Tetragonal Ru4Ir2CoNi from first principles

This crystal was modelled from Ru2IrCo (I4/mmm; itself made from Ir by substitution) by making a 1 + 1 superlattice of Co and Ni (100) planes ({110} on the underlying tetragonal axes).

We optimised the atoms and lattice with plane-wave PBE in VASP, keeping the symmetry. For comparison we relaxed it with the machine-learned potential MACE-MPA-0.

Computing times, on virtual CPUs of a shared server
Method | k-points | One run
PBE (VASP) | 11×11×5 | not given
r2SCAN (GPAW) | 11×11×5 | 7.6 min on 8 CPUs
MACE-MPA-0 | n/a | under 1 s on 1 CPU
One run is the wall time to compute the 8-atom cell from scratch, at fixed geometry with those k-points, plus any analysis of its bands, orbitals and charges, which differs between methods.

The density of states is a broadened average over interpolated bands, and can be 20% or more from the value at the Fermi level itself. The properties listed below are for a state with no moment on Co or Ni. The k-mesh alone can make changes of about 3% in the density of states, so its trend here is hardly resolved.

The crystal is tetragonal (P4/mmm). Its primitive cell in fractional coordinates:
a, b, c = 3.719, 3.719, 7.665 Å; α, β, γ = 90°, 90°, 90°
Ni 0 0 0
Co 0.5 0.5 0.5
Ru 0.5 0 0.7477
Ru 0 0.5 0.2523
Ru 0.5 0 0.2523
Ru 0 0.5 0.7477
Ir 0 0 0.5
Ir 0.5 0.5 0

At 0 K, MACE-MPA-0 finds no imaginary vibration in a supercell of 32 atoms. In PBE it is unstable against its elements.

Property | Method and value
Formation energy (eV/atom) | PBE gives 0.079, MACE-MPA-0 gives 0.067
Volume per atom (Å³) | PBE gives 13.25, MACE-MPA-0 gives 13.37
Bulk modulus (GPa) | MACE-MPA-0 gives 314
Density of states within 0.4 eV of E_F (states/eV per atom) | PBE gives 1.34

It has no band gap in PBE.